Relaxed structures: Al2AsSb

Films of Al2AsSb with (010) faces were cut to different thicknesses. Each has the bulk's composition, and bare surfaces. Indices refer to the conventional cell of the ordered crystal (C2/m). On the hexagonal axes of the simpler crystal in which As and Sb aren't told apart, (010) is of the type {11-20}. The in-plane lattice was held at the bulk's, and all atoms relaxed.

The (010) surface of Al2AsSb (R-3m), 3.8 Å film, relaxed in PBEsol (our DFT code):
8
Lattice="6.9847 0.0376 0 -2.0636 6.1987 0 0 0 14.9062" pbc="T T F"
Sb 2.461 3.118 6.096
As 0 0 6.393
Al 4.823 1.511 7.091
Al 0.098 4.725 7.091
Al 1.13 1.626 7.816
Al 3.791 4.61 7.816
As -1.032 3.099 8.513
Sb 3.492 0.019 8.811

The (010) surface of Al2AsSb (R-3m), 3.8 Å film, relaxed in r2SCAN (VASP):
8
Lattice="6.9829 0.0268 0 -2.073 6.2508 0 0 0 14.9062" pbc="T T F"
Sb 2.455 3.139 6.086
As 0 0 6.419
Al 4.826 1.504 7.114
Al 0.084 4.774 7.114
Al 1.12 1.649 7.793
Al 3.79 4.629 7.793
As -1.037 3.125 8.487
Sb 3.491 0.013 8.82

The (010) surface of Al2AsSb (R-3m), 5.7 Å film, relaxed in PBEsol (our DFT code):
12
Lattice="6.9847 0.0376 0 -2.0636 6.1987 0 0 0 16.8123" pbc="T T F"
As 0 0 6.397
Al 4.948 1.601 6.676
Al -0.027 4.635 6.676
Sb 2.461 3.118 6.892
Sb 3.492 0.019 8.406
Al 0.86 1.275 8.406
As -1.032 3.099 8.406
Al 4.061 4.961 8.406
Sb 2.461 3.118 9.92
Al 4.948 1.601 10.136
Al -0.027 4.635 10.136
As 0 0 10.415

The (010) surface of Al2AsSb (R-3m), 5.7 Å film, relaxed in r2SCAN (VASP):
12
Lattice="6.9829 0.0268 0 -2.073 6.2508 0 0 0 16.8123" pbc="T T F"
As 0 0 6.441
Al 4.943 1.59 6.666
Al -0.033 4.687 6.666
Sb 2.455 3.139 6.814
Sb 3.491 0.013 8.406
Al 0.899 1.335 8.406
As -1.037 3.125 8.406
Al 4.011 4.943 8.406
Sb 2.455 3.139 9.998
Al 4.943 1.59 10.146
Al -0.033 4.687 10.146
As 0 0 10.371

The (010) surface of Al2AsSb (R-3m), 7.6 Å film, relaxed in PBEsol (our DFT code):
16
Lattice="6.9847 0.0376 0 -2.0636 6.1987 0 0 0 18.7185" pbc="T T F"
Sb 2.461 3.118 6.342
As 0 0 6.39
Al 4.892 1.572 6.794
Al 0.029 4.664 6.794
Al 1.051 1.522 8.084
Al 3.87 4.715 8.084
Sb 3.492 0.019 8.531
As -1.032 3.099 8.471
As 0 0 10.248
Sb 2.461 3.118 10.188
Al 4.902 1.615 10.635
Al 0.019 4.621 10.635
Al 1.06 1.565 11.925
Al 3.861 4.672 11.925
As -1.032 3.099 12.329
Sb 3.492 0.019 12.377

The (010) surface of Al2AsSb (R-3m), 7.6 Å film, relaxed in r2SCAN (VASP):
16
Lattice="6.9829 0.0268 0 -2.073 6.2508 0 0 0 18.7185" pbc="T T F"
Sb 2.455 3.139 6.135
As 0 0 6.426
Al 4.876 1.559 6.765
Al 0.033 4.719 6.765
Al 1.11 1.635 7.954
Al 3.8 4.643 7.954
As -1.037 3.125 8.336
Sb 3.491 0.013 8.506
Sb 2.455 3.139 10.213
As 0 0 10.383
Al 4.837 1.517 10.765
Al 0.073 4.76 10.765
Al 1.07 1.593 11.954
Al 3.84 4.684 11.954
As -1.037 3.125 12.292
Sb 3.491 0.013 12.583

The (010) surface of Al2AsSb (R-3m), 9.5 Å film, relaxed in PBEsol (our DFT code):
20
Lattice="6.9847 0.0376 0 -2.0636 6.1987 0 0 0 20.6247" pbc="T T F"
As 0 0 6.4
Sb 2.461 3.118 6.721
Al 4.888 1.546 6.751
Al 0.033 4.69 6.751
Al 0.962 1.393 8.266
Al 3.959 4.844 8.266
Sb 3.492 0.019 8.526
As -1.032 3.099 8.45
As 0 0 10.312
Al 4.899 1.67 10.312
Sb 2.461 3.118 10.312
Al 0.022 4.567 10.312
Sb 3.492 0.019 12.098
As -1.032 3.099 12.174
Al 0.962 1.393 12.359
Al 3.959 4.844 12.359
Al 4.888 1.546 13.874
Sb 2.461 3.118 13.904
Al 0.033 4.69 13.874
As 0 0 14.224

The (010) surface of Al2AsSb (R-3m), 9.5 Å film, relaxed in r2SCAN (VASP):
20
Lattice="6.9829 0.0268 0 -2.073 6.2508 0 0 0 20.6247" pbc="T T F"
As 0 0 6.421
Sb 2.455 3.139 6.639
Al 4.89 1.546 6.745
Al 0.02 4.732 6.745
Al 0.983 1.424 8.245
Al 3.927 4.854 8.245
As -1.037 3.125 8.429
Sb 3.491 0.013 8.5
As 0 0 10.312
Al 4.894 1.665 10.312
Sb 2.455 3.139 10.312
Al 0.015 4.612 10.312
Sb 3.491 0.013 12.124
As -1.037 3.125 12.196
Al 0.983 1.424 12.38
Al 3.927 4.854 12.38
Al 4.89 1.546 13.88
Al 0.02 4.732 13.88
Sb 2.455 3.139 13.985
As 0 0 14.204
